Relaxed structures from a DFT study of interstitial P in CaF2 (Fm-3m)

They can include metastable forms and reference structures, such as a clean host or a free molecule. Learned potentials proposed many of the starting structures, and made any amorphous part.

A periodic cell (Ca20F40P, charge +2, net moment 1 μB), relaxed in HSE06:
61
Lattice="-2.7192 5.4383 8.1575 8.1575 5.4383 2.7192 -8.1575 5.4383 -2.7192" pbc="T T T"
F -4.13 4.155 -1.358
F -6.906 6.84 -1.418
F -4.193 6.849 -1.332
P 0.001 1.827 0.007
Ca -2.874 2.91 0.003
Ca 0.001 5.417 0.004
Ca -2.808 8.076 0.029
Ca 0.001 10.051 0.001
Ca -5.454 5.446 0.07
F 1.4 6.777 1.343
F -6.814 6.863 1.3
F -4.097 9.533 1.342
F -4.122 4.146 1.385
F -1.404 4.081 1.413
F 1.41 4.082 1.41
F -4.099 6.801 1.413
F -1.337 6.777 1.402
F -1.451 9.403 1.428
F 1.426 9.404 1.456
Ca 2.768 5.485 2.722
Ca -5.436 8.187 2.724
Ca -2.783 10.883 2.707
Ca -2.716 5.485 2.77
Ca 0.026 8.076 2.813
Ca 0.001 2.911 2.881
F 6.866 6.84 3.975
F -9.422 9.401 4.017
F -4.098 9.584 4.039
F -1.355 9.593 4.03
F -1.381 12.287 3.967
F 1.383 4.147 4.129
F -1.361 4.156 4.136
F 1.411 6.801 4.104
F -4.058 6.862 4.148
F 4.146 6.863 4.064
F -6.776 9.533 4.106
F 1.339 9.534 4.103
F -4.126 12.238 4.061
F -1.335 6.849 4.198
Ca -2.716 8.347 5.288
Ca 2.721 8.188 5.442
Ca -5.483 10.923 5.444
Ca 0 10.923 5.396
Ca -2.742 13.514 5.352
Ca 0.068 5.446 5.46
F 1.298 6.863 6.82
F -4.126 9.519 6.756
F -1.312 9.52 6.754
F 4.103 9.533 6.781
F 1.406 9.585 6.78
F -4.116 12.214 6.823
F -1.379 12.214 6.763
F 1.383 12.239 6.753
F -3.97 6.836 6.868
F -1.42 6.837 6.911
Ca 2.738 10.884 8.096
Ca 0.092 13.514 8.137
Ca 0.158 8.348 8.162
F 4.015 9.401 9.427
F 1.413 9.594 9.524
F 1.476 12.287 9.498

A periodic cell (Ca20F40P, charge +1), relaxed in HSE06:
61
Lattice="-2.7192 5.4383 8.1575 8.1575 5.4383 2.7192 -8.1575 5.4383 -2.7192" pbc="T T T"
F -4.091 4.136 -1.361
F -4.139 6.825 -1.357
F -6.769 6.903 -1.3
P -0.001 1.552 0.009
Ca -2.792 2.877 0.01
Ca 0.001 5.424 0.005
Ca -2.841 8.088 0.005
Ca 0.002 9.835 0.001
Ca -5.447 5.452 0.054
F -4.112 9.541 1.343
F -4.108 4.136 1.372
F -1.399 4.149 1.401
F 4.093 4.136 1.369
F 1.397 4.15 1.406
F -4.105 6.809 1.388
F -1.348 6.82 1.37
F 1.367 6.82 1.352
F -6.808 6.858 1.35
F -1.493 9.395 1.47
F 1.468 9.395 1.499
Ca -2.719 5.492 2.746
Ca 2.744 5.494 2.724
Ca -5.436 8.195 2.725
Ca -2.767 10.889 2.715
Ca 0.009 2.877 2.799
Ca 0.005 8.089 2.846
F -9.379 9.394 3.975
F -1.355 12.264 4.02
F -1.363 4.136 4.097
F 1.371 4.137 4.115
F -1.36 6.825 4.14
F 1.386 6.809 4.111
F -4.065 6.856 4.1
F 4.099 6.856 4.072
F 6.753 6.9 4.11
F -6.76 9.541 4.104
F 1.34 9.543 4.118
F -4.084 9.573 4.054
F -1.353 9.573 4.07
F -4.1 12.246 4.054
Ca -2.719 13.526 5.318
Ca 2.721 8.196 5.442
Ca -2.723 8.31 5.373
Ca -5.459 10.931 5.442
Ca 0.002 10.931 5.42
Ca 0.052 5.454 5.453
F -4.112 6.9 6.754
F -1.3 6.902 6.767
F 1.35 6.857 6.814
F 4.101 9.541 6.766
F -4.113 9.587 6.761
F -1.317 9.59 6.767
F 1.391 9.573 6.793
F 1.389 12.247 6.779
F -4.084 12.257 6.812
F -1.369 12.258 6.794
Ca 2.729 10.89 8.112
Ca 0.073 8.311 8.153
Ca 0.124 13.527 8.159
F 3.973 9.393 9.384
F 1.42 12.264 9.524

A periodic cell (Ca20F40P, net moment 1 μB), relaxed in HSE06:
61
Lattice="-2.7192 5.4383 8.1575 8.1575 5.4383 2.7192 -8.1575 5.4383 -2.7192" pbc="T T T"
P -6.71 5.269 -1.329
F -3.873 4.261 -1.182
F -4.122 6.931 -1.244
Ca -2.738 2.747 -0.002
Ca -2.724 8.212 -0.008
Ca -5.013 5.474 0.498
F 0.966 1.683 0.955
F 1.295 6.712 1.273
F -1.333 6.78 1.349
F -1.366 9.493 1.268
F -4.105 9.575 1.338
F -1.309 4.08 1.36
F 1.387 4.112 1.397
F 4.043 4.176 1.357
F -6.681 6.918 1.353
F -3.886 3.975 1.582
F -3.88 6.966 1.565
F 1.927 8.951 1.891
Ca 0.005 2.765 2.724
Ca 2.682 5.501 2.704
Ca -0.028 8.119 2.714
Ca -2.724 10.894 2.658
Ca -2.61 5.45 2.822
Ca -5.433 8.267 2.755
F 6.654 6.766 3.982
F -9.625 9.461 4.01
F -1.338 9.539 4.009
F -1.335 12.249 4.01
F -1.337 4.078 4.095
F 1.343 4.147 4.126
F -4.088 6.823 4.079
F -1.343 6.828 4.062
F 1.312 6.838 4.106
F 4.008 6.81 4.065
F -4.089 9.584 4.067
F -4.082 12.235 4.07
F -6.834 9.538 4.161
F 1.467 9.602 4.264
Ca -2.726 8.236 5.378
Ca 0.005 10.9 5.378
Ca -2.746 13.564 5.387
Ca -0.019 5.452 5.484
Ca 2.707 8.13 5.484
Ca -5.453 10.925 5.496
F -1.457 6.793 6.636
F -4.265 6.949 6.623
F -1.375 12.218 6.725
F 1.327 12.271 6.73
F -1.327 9.529 6.754
F 1.337 9.527 6.827
F -4.007 9.552 6.768
F 4.07 9.553 6.819
F -4.092 12.263 6.801
F 1.33 6.809 6.855
Ca -2.721 10.853 8.134
Ca 2.616 10.922 8.066
Ca -0.043 13.546 8.079
Ca -0.001 8.226 8.152
F 3.921 9.483 9.365
F 1.293 12.313 9.471
Ca 5.076 10.958 10.47

A periodic cell (Ca20F40P, charge -1), relaxed in HSE06:
61
Lattice="-2.7192 5.4383 8.1575 8.1575 5.4383 2.7192 -8.1575 5.4383 -2.7192" pbc="T T T"
F -4.144 6.933 -1.261
F -3.762 4.276 -1.201
Ca -2.746 2.749 -0.005
Ca -2.754 8.247 -0.033
Ca -5.082 5.542 0.38
F 0.988 1.651 0.982
F 1.267 6.72 1.236
F -1.319 4.097 1.3
F -1.369 6.791 1.309
F -6.696 6.956 1.297
F -1.581 9.527 1.312
F -4.2 9.613 1.345
F 1.379 4.145 1.373
F 4.047 4.177 1.391
F -3.908 4.063 1.534
F -3.919 6.989 1.537
P 1.461 9.997 1.467
F 2.279 8.625 2.289
Ca -0.001 2.724 2.651
Ca 2.654 5.543 2.688
Ca -0.075 8.15 2.666
Ca -5.46 8.272 2.727
Ca -2.752 10.906 2.674
Ca -2.642 5.468 2.777
F -9.592 9.524 3.854
F -1.361 4.079 3.99
F -1.384 6.824 4.038
F 6.633 6.8 4.026
F -1.349 9.535 4.047
F -1.352 12.255 4.027
F 1.305 4.165 4.086
F -4.107 6.836 4.091
F 3.995 6.843 4.063
F 1.272 6.864 4.111
F -6.809 9.542 4.116
F -4.093 9.578 4.056
F -4.086 12.262 4.06
F 1.538 9.717 4.416
Ca -0.022 5.459 5.44
Ca -2.724 8.22 5.385
Ca -0.007 10.921 5.389
Ca -2.743 13.606 5.377
Ca 2.697 8.171 5.474
Ca -5.457 10.939 5.459
F -1.41 6.824 6.628
F -4.177 6.893 6.705
F -3.969 9.558 6.726
F -1.388 12.254 6.718
F 1.338 12.266 6.716
F 1.34 6.811 6.832
F -1.327 9.549 6.757
F 4.064 9.565 6.821
F -4.116 12.294 6.769
F 1.328 9.516 6.916
Ca -2.918 5.542 7.931
Ca -2.733 10.875 8.102
Ca 2.646 10.916 8.105
Ca -0.044 13.592 8.078
Ca -0.055 8.173 8.164
F 3.997 9.555 9.437
F 1.34 12.293 9.439

A periodic cell (Ca20F40P, charge -2, net moment 1 μB), relaxed in HSE06:
61
Lattice="-2.7192 5.4383 8.1575 8.1575 5.4383 2.7192 -8.1575 5.4383 -2.7192" pbc="T T T"
F -4.154 6.881 -1.266
Ca -2.918 2.706 0.044
Ca -2.764 8.223 -0.009
Ca -5.141 5.362 0.312
F 0.743 2.036 0.714
F -1.343 4.102 1.268
F -1.349 6.799 1.321
F 1.284 6.803 1.272
F -6.714 6.892 1.265
F -4.22 9.544 1.315
P 1.347 10.105 1.304
F 4.059 4.112 1.359
F 1.415 4.263 1.435
F -1.618 9.471 1.383
F -3.978 6.887 1.469
F -3.878 4.091 1.623
Ca -0.015 2.742 2.626
Ca 2.669 5.617 2.716
Ca -5.47 8.231 2.689
Ca 0.061 8.214 2.71
Ca -2.722 10.86 2.716
Ca -2.616 5.517 2.762
F 2.778 8.28 2.752
F -9.587 9.519 3.812
F -1.363 4.097 3.96
F 6.568 6.788 4.032
F -1.37 6.875 4.013
F -4.106 9.556 4.025
F -1.351 12.281 4.043
F 1.29 4.103 4.097
F -4.083 6.832 4.061
F -6.796 9.541 4.095
F -1.358 9.574 4.094
F -4.082 12.264 4.095
F 4.045 6.694 4.21
F 1.247 6.767 4.168
F 1.38 9.629 4.365
Ca -0.028 5.426 5.449
Ca 2.695 8.146 5.377
Ca -2.72 8.258 5.389
Ca -5.443 10.956 5.441
Ca -0.014 10.951 5.417
Ca -2.744 13.62 5.401
F -1.406 6.822 6.551
F -4.246 7.018 6.651
F -3.925 9.676 6.676
F 1.355 12.272 6.709
F 1.348 6.83 6.835
F -6.47 9.642 6.839
F -1.298 9.571 6.782
F 4.068 9.552 6.846
F -4.12 12.344 6.783
F -1.373 12.27 6.754
F 1.348 9.525 6.871
Ca -2.981 5.705 7.876
Ca -2.711 10.895 8.14
Ca 2.661 10.893 8.072
Ca -0.038 8.187 8.164
Ca 0.008 13.628 8.205
F 1.373 12.164 9.404
F 3.985 9.61 9.466

A periodic cell (Ca20F40P, charge -3), relaxed in HSE06:
61
Lattice="-2.7192 5.4383 8.1575 8.1575 5.4383 2.7192 -8.1575 5.4383 -2.7192" pbc="T T T"
P -7.008 5.281 -1.291
F -4.044 6.848 -1.277
Ca -2.902 2.668 0.034
Ca 0.037 5.284 0.044
Ca -2.727 8.161 0.009
Ca -5.106 5.31 0.324
F -1.53 6.492 1.069
F 1.148 6.82 1.335
F -4.138 9.55 1.323
F -1.387 3.937 1.386
F 4.026 4.081 1.399
F -6.766 6.972 1.41
F 1.44 4.082 1.522
F -4.041 6.876 1.498
F -3.881 4.018 1.657
F -1.616 9.079 1.663
Ca 0.028 2.372 2.362
Ca 2.66 5.561 2.747
Ca -5.444 8.216 2.741
F 2.695 8.332 2.689
Ca -2.675 10.783 2.666
Ca -2.578 5.488 2.768
Ca 0.25 8.435 2.819
F 6.481 6.588 3.827
F -1.278 6.936 3.856
F -9.605 9.583 3.903
F -1.316 4.108 4.039
F -4.087 9.555 4.033
F -1.369 12.288 3.97
F -3.986 6.808 4.07
F -4.035 12.238 4.072
F 1.427 4.167 4.156
F 4.015 6.708 4.207
F 1.305 6.821 4.215
F -6.833 9.513 4.164
F -1.313 9.651 4.194
F 1.459 9.672 4.469
Ca 0.048 5.377 5.39
Ca -2.683 8.315 5.41
Ca -2.68 13.611 5.392
Ca 2.726 8.131 5.488
Ca -5.409 10.971 5.455
Ca 0.022 11.054 5.451
F -1.259 6.862 6.381
F -4.384 7.076 6.512
F -3.937 9.734 6.65
F -4.06 12.387 6.692
F -6.504 9.627 6.834
F -1.198 9.676 6.787
F 1.427 12.242 6.768
F -1.323 12.36 6.804
F 1.377 6.767 6.856
F 4.085 9.544 6.906
F 1.367 9.406 6.953
Ca -2.9 5.793 7.559
Ca 2.59 10.864 8.116
F -2.484 7.983 8.171
Ca -0.128 8.037 8.183
Ca -0.143 13.9 8.441
F 1.254 12.163 9.424
F 3.948 9.613 9.53

A periodic cell (Ca20F40P, charge +5), relaxed in HSE06:
61
Lattice="-2.7192 5.4383 8.1575 8.1575 5.4383 2.7192 -8.1575 5.4383 -2.7192" pbc="T T T"
F -6.668 6.557 -1.562
F -4.007 6.643 -1.017
Ca -3.109 2.758 0.148
Ca -5.515 5.322 0.099
Ca -2.865 8.107 0.342
Ca -0.027 10.37 0.312
Ca -0.213 5.64 0.362
Ca -0.075 2.562 0.577
F -6.8 7.291 1.177
P -8.061 8.299 1.217
F -1.575 4.058 1.378
F 4.09 6.692 1.512
F -4.265 6.663 1.619
F -4.345 9.434 1.631
F 3.993 4.017 1.687
F 1.282 6.646 1.69
F -1.517 6.824 1.662
F 1.354 9.249 1.653
F -1.463 9.402 1.753
F -7.269 9.176 2.356
F -0.671 2.002 2.836
F 0.786 3.76 2.794
Ca -2.867 5.352 2.837
Ca -2.891 10.817 2.795
Ca 2.721 5.449 2.943
Ca -5.335 7.925 3.053
Ca -0.032 8.097 3.093
F 6.462 6.493 3.398
F -1.126 3.903 4.066
F -1.514 6.678 4.187
F 3.872 9.459 4.226
F 3.958 6.78 4.286
F -9.393 9.432 4.252
F -4.323 9.452 4.284
F -3.899 12.163 4.329
F 1.266 6.631 4.391
F -4.139 6.695 4.447
F 1.23 9.64 4.365
F -1.584 9.909 4.432
F -0.571 12.836 5.065
Ca -2.723 8.192 5.367
Ca 2.695 8.068 5.671
Ca -5.288 10.837 5.771
Ca -2.843 13.514 5.791
Ca -0.344 5.862 5.867
Ca -0.09 10.458 6.044
F -0.539 8.139 6.236
F -6.84 9.413 6.665
F -2.491 6.56 6.918
F 1.286 12.177 6.938
F -3.909 9.191 7.049
F 4.247 9.423 7.035
F 1.441 6.434 7.108
F 1.587 9.394 7.147
F -1.525 12.012 7.081
F -4.161 12.228 7.089
F -4.162 14.848 7.072
F -1.26 9.551 8.346
Ca 0.396 7.991 8.42
Ca 2.755 10.752 8.435
Ca -0.13 13.326 8.382

A periodic cell (Ca20F40P, charge +4, net moment 1 μB), relaxed in HSE06:
61
Lattice="-2.7192 5.4383 8.1575 8.1575 5.4383 2.7192 -8.1575 5.4383 -2.7192" pbc="T T T"
F -4.272 6.923 -1.343
Ca -3.007 2.982 -0.099
Ca -3.022 8.248 -0.03
P -0.06 1.559 0.062
Ca -5.44 5.482 0.094
F -1.006 2.631 1.009
F 1.294 7.134 1.141
F 1.102 1.579 1.248
F 4.02 4.264 1.35
F -6.756 6.913 1.299
F -4.135 9.678 1.326
F 1.314 4.234 1.416
F -3.952 4.259 1.406
F -4.068 6.926 1.455
F -1.56 8.965 1.539
F 1.358 9.668 1.482
F -1.115 6.228 1.667
Ca 2.743 5.612 2.718
Ca -2.766 10.878 2.685
Ca -5.403 8.291 2.759
Ca -2.824 5.683 2.917
Ca 0.158 2.992 2.989
Ca 0.004 8.12 2.987
F 7.362 5.807 3.491
F -9.354 9.272 3.848
F -1.358 12.366 3.75
F -1.367 4.256 3.944
F 1.45 6.85 4.101
F 4.258 6.943 4.06
F 1.41 9.568 4.13
F -6.718 9.655 4.113
F -4.103 9.705 4.072
F -1.346 9.693 4.07
F -4.155 12.302 4.092
F 1.442 4.246 4.183
F -4.111 6.991 4.285
F -1.361 6.965 4.469
Ca -2.689 13.614 5.149
Ca -2.782 8.504 5.334
Ca 0.048 10.969 5.37
Ca 0.061 5.471 5.471
Ca 2.733 8.244 5.456
Ca -5.513 11.064 5.454
F -1.413 12.195 6.611
F -6.89 9.7 6.746
F 1.388 12.312 6.708
F 1.167 6.939 6.821
F -1.35 9.441 6.79
F 1.38 9.643 6.777
F 4.063 9.611 6.782
F -4.161 9.703 6.881
F -3.959 7.034 7.048
F -4.008 12.554 7.057
F -1.847 6.082 7.293
Ca 2.691 10.927 8.097
Ca -2.625 10.958 8.085
Ca 0.218 13.644 8.051
Ca -2.724 14.401 8.138
Ca 0.117 8.433 8.152
F 3.972 9.65 9.441
F 1.433 12.358 9.466

A periodic cell (Ca20F40P, charge +5), relaxed in DD-RSH-CAM:
61
Lattice="-2.7192 5.4383 8.1575 8.1575 5.4383 2.7192 -8.1575 5.4383 -2.7192" pbc="T T T"
F -6.798 5.133 -1.345
P -6.814 6.693 -1.296
F -5.244 6.723 -1.271
Ca -2.665 2.66 -0.17
Ca -2.73 8.064 0.158
Ca -5.175 4.83 0.311
F -6.847 6.639 0.285
F 1.835 5.13 0.837
F -1.277 3.947 1.345
F -4.169 6.58 1.288
F -0.24 1.23 1.4
F -4.084 9.409 1.386
F -1.342 9.468 1.357
F 1.307 2.811 1.485
F -3.869 3.745 1.525
F 4.17 3.949 1.457
F -1.327 6.697 1.507
F 1.616 8.008 1.604
Ca 2.932 5.498 2.722
Ca -5.391 8.16 2.707
Ca -2.761 5.41 2.819
Ca -2.791 10.704 2.766
Ca -0.077 8.009 2.939
Ca -0.374 3.016 3.072
F 4.525 6.617 3.927
F 1.317 3.957 4.042
F -4.118 6.764 4.045
F -1.443 9.446 4.05
F -6.752 9.467 4.046
F -4.14 12.096 4.038
F -1.391 12.196 3.978
F -4.117 9.438 4.058
F 1.298 9.465 4.122
F 1.506 6.668 4.151
F -9.456 9.498 4.162
F -1.546 4.187 4.329
F -1.32 6.756 4.421
Ca -2.833 8.147 5.362
Ca -5.443 10.741 5.354
Ca -0.199 10.768 5.406
Ca -2.878 13.416 5.394
Ca 0.134 5.371 5.498
Ca 2.719 8.047 5.537
F 1.214 12.262 6.293
F -1.428 9.322 6.685
F -4.097 9.433 6.729
F 1.456 9.69 6.656
F -1.55 12.153 6.735
F -3.928 6.641 6.83
F 4.053 9.43 6.795
F -6.757 9.528 6.792
F -4.431 12.093 6.856
F 1.22 6.885 6.974
Ca 0.08 13.404 7.947
Ca -2.992 15.816 7.852
F -1.361 6.75 8.009
Ca 0.184 8.709 8.006
Ca -2.876 10.84 8.057
Ca 2.789 10.832 8.074
F 1.498 12.207 9.313
F 3.922 9.225 9.377

A periodic cell (Ca20F40P, charge +4, net moment 1 μB), relaxed in DD-RSH-CAM:
61
Lattice="-2.7192 5.4383 8.1575 8.1575 5.4383 2.7192 -8.1575 5.4383 -2.7192" pbc="T T T"
F -6.79 5.078 -1.475
P -6.838 6.688 -1.454
F -5.226 6.762 -1.405
F -4.119 4.186 -1.286
Ca -2.725 2.739 -0.109
Ca -2.732 8.08 0.125
Ca -5.308 5.093 0.407
F 1.91 5.164 0.746
F -0.317 1.205 1.245
F 1.239 2.848 1.293
F -4.02 6.64 1.288
F -6.841 6.727 1.31
F -1.351 9.454 1.323
F -1.258 3.902 1.423
F 4.164 3.982 1.443
F -4.099 9.416 1.372
F -3.939 3.864 1.48
F -1.254 6.678 1.476
F 1.647 7.762 1.691
Ca -5.455 8.079 2.65
Ca 2.881 5.55 2.704
Ca -2.677 5.353 2.8
Ca -2.837 10.682 2.764
Ca -0.084 7.999 2.948
Ca -0.201 2.846 3.126
F -1.487 12.159 3.949
F 1.363 4.074 4.001
F -4.066 6.748 3.986
F 4.429 6.692 4.007
F -6.796 9.428 4.046
F -1.445 9.453 4.032
F -4.171 9.415 4.052
F 1.291 9.387 4.089
F -4.178 12.074 4.054
F 1.469 6.675 4.185
F -9.499 9.465 4.151
F -1.447 4.101 4.297
F -1.335 6.728 4.412
Ca -2.845 8.158 5.336
Ca -0.085 10.844 5.342
Ca -5.49 10.731 5.36
Ca -2.871 13.407 5.359
Ca 0.133 5.352 5.483
Ca 2.758 8.04 5.481
F -1.409 9.344 6.638
F 1.514 9.652 6.589
F -4.119 9.427 6.742
F -1.516 12.168 6.709
F 1.325 12.184 6.673
F -3.951 6.658 6.765
F 4.103 9.43 6.77
F 1.224 6.868 6.949
F -4.405 12.073 6.851
Ca -3.051 15.825 7.787
F -1.373 6.713 7.856
Ca 0.219 8.726 7.96
Ca -2.836 10.808 8.044
Ca 2.764 10.894 8.021
Ca 0.061 13.415 8.033
F 3.892 9.204 9.325
F 1.525 12.245 9.412

A periodic cell (Ca20F40P, charge +3), relaxed in DD-RSH-CAM:
61
Lattice="-2.7192 5.4383 8.1575 8.1575 5.4383 2.7192 -8.1575 5.4383 -2.7192" pbc="T T T"
F -4.164 4.199 -1.382
F -4.231 6.884 -1.304
Ca -2.939 2.985 -0.052
P 0.004 1.985 0.006
Ca 0.001 5.448 0.005
Ca -0.001 9.886 0.002
Ca -5.467 5.456 0.089
Ca -2.836 8.075 0.056
F 1.175 1.639 1.229
F -6.831 6.866 1.279
F 1.41 6.851 1.313
F -4.102 9.54 1.343
F -1.431 3.87 1.434
F -4.145 4.162 1.375
F 1.414 4.18 1.406
F 4.166 4.2 1.39
F -4.096 6.796 1.436
F -1.456 9.312 1.438
F -1.312 6.677 1.467
F 1.415 9.462 1.493
Ca 2.802 5.524 2.718
Ca -5.437 8.182 2.724
Ca -2.822 10.86 2.709
Ca -2.726 5.454 2.785
Ca 0.045 2.977 2.944
Ca 0.036 8.067 2.86
F 7.263 6.431 3.588
F -1.41 12.333 3.815
F 4.276 6.879 4.035
F -9.418 9.311 4.008
F -4.14 9.603 4.022
F -1.378 9.636 4.018
F -1.339 4.199 4.148
F 1.424 4.165 4.144
F 1.461 6.794 4.11
F -6.773 9.541 4.103
F 1.338 9.523 4.121
F -4.178 12.232 4.056
F -4.042 6.865 4.168
F -1.307 6.896 4.351
Ca -2.763 8.414 5.223
Ca -2.751 13.505 5.304
Ca 2.721 8.197 5.441
Ca 0.011 10.893 5.381
Ca -5.519 10.96 5.448
Ca 0.105 5.423 5.456
F -1.285 9.309 6.732
F -1.405 12.114 6.699
F 1.379 12.235 6.729
F 1.167 6.88 6.849
F 4.104 9.522 6.762
F -4.13 9.613 6.76
F 1.43 9.6 6.79
F -3.886 7.067 6.942
F -4.127 12.285 6.852
F -1.811 6.43 7.306
Ca 2.751 10.896 8.076
Ca 0.121 13.515 8.111
Ca 0.223 8.424 8.216
F 4.023 9.456 9.389
F 1.516 12.322 9.469

A periodic cell (Ca20F40P, charge +2, net moment 1 μB), relaxed in DD-RSH-CAM:
61
Lattice="-2.7192 5.4383 8.1575 8.1575 5.4383 2.7192 -8.1575 5.4383 -2.7192" pbc="T T T"
F -4.13 4.155 -1.356
F -6.933 6.851 -1.437
F -4.202 6.853 -1.331
P 0.001 1.799 0.008
Ca -2.874 2.916 0.005
Ca 0.001 5.412 0.004
Ca -2.812 8.075 0.029
Ca 0.002 10.034 0.001
Ca -5.452 5.441 0.071
F 1.403 6.778 1.341
F -6.815 6.863 1.293
F -4.098 9.532 1.341
F -4.125 4.143 1.384
F -1.409 4.084 1.419
F 1.416 4.085 1.416
F -4.099 6.8 1.413
F -1.335 6.778 1.406
F -1.45 9.403 1.422
F 1.42 9.403 1.455
Ca 2.768 5.485 2.724
Ca -5.436 8.187 2.724
Ca -2.784 10.878 2.709
Ca -2.718 5.485 2.771
Ca 0.026 8.076 2.817
Ca 0.004 2.918 2.881
F 6.886 6.851 3.948
F -9.422 9.399 4.022
F -4.097 9.58 4.036
F -1.357 9.593 4.03
F -1.382 12.292 3.959
F 1.382 4.144 4.132
F -1.359 4.156 4.136
F 1.411 6.8 4.105
F 4.153 6.862 4.064
F -6.775 9.532 4.106
F 1.339 9.532 4.103
F -4.126 12.237 4.061
F -4.058 6.862 4.154
F -1.333 6.854 4.206
Ca -2.718 8.353 5.288
Ca -2.742 13.512 5.347
Ca 2.721 8.187 5.442
Ca -5.484 10.922 5.442
Ca 0.002 10.922 5.395
Ca 0.068 5.442 5.459
F -1.306 9.523 6.748
F 1.292 6.863 6.821
F -4.132 9.522 6.751
F 4.103 9.532 6.781
F 1.409 9.582 6.781
F -4.12 12.215 6.825
F -1.381 12.215 6.759
F 1.383 12.238 6.753
F -3.944 6.847 6.888
F -1.439 6.847 6.937
Ca 2.736 10.879 8.095
Ca 0.096 13.513 8.137
Ca 0.157 8.354 8.159
F 4.02 9.4 9.427
F 1.413 9.593 9.522
F 1.484 12.292 9.497

A periodic cell (Ca20F40P, charge +1), relaxed in DD-RSH-CAM:
61
Lattice="-2.7192 5.4383 8.1575 8.1575 5.4383 2.7192 -8.1575 5.4383 -2.7192" pbc="T T T"
F -4.092 4.135 -1.361
F -4.143 6.826 -1.355
F -6.785 6.916 -1.308
P -0.003 1.548 0.011
Ca -2.797 2.883 0.01
Ca 0 5.426 0.004
Ca -2.848 8.083 0.004
Ca 0.004 9.807 0.001
Ca -5.449 5.45 0.052
F -6.808 6.857 1.35
F -4.112 9.541 1.342
F -4.111 4.137 1.369
F 4.093 4.134 1.369
F -1.401 4.152 1.402
F 1.398 4.154 1.407
F -4.108 6.809 1.386
F -1.35 6.82 1.371
F 1.368 6.82 1.353
F -1.49 9.389 1.462
F 1.46 9.389 1.495
Ca -2.72 5.491 2.745
Ca 2.742 5.494 2.725
Ca -5.436 8.196 2.726
Ca -2.764 10.887 2.714
Ca 0.01 2.884 2.804
Ca 0.005 8.084 2.853
F -9.382 9.387 3.981
F -1.357 12.264 4.017
F -1.363 4.135 4.098
F 1.369 4.138 4.118
F -1.358 6.826 4.141
F 1.384 6.81 4.113
F -4.065 6.855 4.101
F 4.102 6.855 4.071
F 6.765 6.914 4.095
F -6.76 9.541 4.105
F 1.339 9.542 4.118
F -4.081 9.573 4.051
F -1.353 9.571 4.07
F -4.097 12.246 4.051
Ca -2.719 13.522 5.31
Ca 2.722 8.197 5.442
Ca -2.722 8.315 5.371
Ca -5.458 10.93 5.442
Ca 0.003 10.93 5.42
Ca 0.049 5.454 5.456
F -4.102 6.914 6.765
F -1.307 6.915 6.777
F 1.35 6.856 6.814
F 4.102 9.54 6.767
F -4.115 9.591 6.76
F -1.316 9.594 6.766
F 1.393 9.574 6.796
F 1.391 12.247 6.782
F -4.086 12.258 6.811
F -1.368 12.258 6.792
Ca 2.732 10.888 8.114
Ca 0.076 8.316 8.152
Ca 0.131 13.523 8.16
F 3.98 9.387 9.388
F 1.421 12.264 9.521

A periodic cell (Ca20F40P, net moment 1 μB), relaxed in DD-RSH-CAM:
61
Lattice="-2.7192 5.4383 8.1575 8.1575 5.4383 2.7192 -8.1575 5.4383 -2.7192" pbc="T T T"
P -6.733 5.291 -1.349
F -3.877 4.264 -1.152
F -4.096 6.933 -1.243
Ca -2.735 2.749 0.003
Ca -2.721 8.211 -0.006
Ca -5.005 5.48 0.502
F 0.965 1.723 0.953
F 1.303 6.711 1.282
F -1.384 9.483 1.274
F -4.104 9.573 1.343
F -1.305 4.078 1.364
F 1.39 4.134 1.402
F 4.046 4.178 1.355
F -1.327 6.77 1.354
F -6.67 6.914 1.372
F -3.886 3.987 1.582
F -3.876 6.955 1.56
F 1.851 8.998 1.812
Ca 0.017 2.769 2.725
Ca 2.69 5.494 2.712
Ca -0.036 8.103 2.714
Ca -2.72 10.891 2.658
Ca -2.611 5.45 2.824
Ca -5.428 8.263 2.752
F 6.638 6.756 3.962
F -9.622 9.451 4
F -1.33 9.531 4.015
F -1.331 12.248 4.005
F -1.337 4.079 4.088
F 1.342 4.149 4.133
F -4.088 6.819 4.078
F -1.344 6.82 4.06
F 1.313 6.839 4.105
F 4.005 6.814 4.071
F -4.086 9.579 4.068
F -4.081 12.234 4.077
F -6.827 9.526 4.171
F 1.496 9.6 4.257
Ca -2.73 8.237 5.379
Ca 0.013 10.895 5.371
Ca -2.743 13.561 5.391
Ca -0.02 5.444 5.491
Ca 2.713 8.128 5.494
Ca -5.455 10.925 5.506
F -1.48 6.781 6.62
F -4.277 6.951 6.617
F -1.367 12.205 6.722
F 1.332 12.258 6.74
F -1.324 9.524 6.756
F 1.337 9.526 6.825
F 4.076 9.549 6.823
F -4.007 9.558 6.77
F -4.083 12.265 6.803
F 1.324 6.807 6.856
Ca -2.718 10.854 8.136
Ca 2.618 10.913 8.066
Ca -0.047 13.525 8.067
Ca 0 8.23 8.162
F 3.926 9.495 9.373
F 1.287 12.314 9.474
Ca 5.062 10.981 10.461
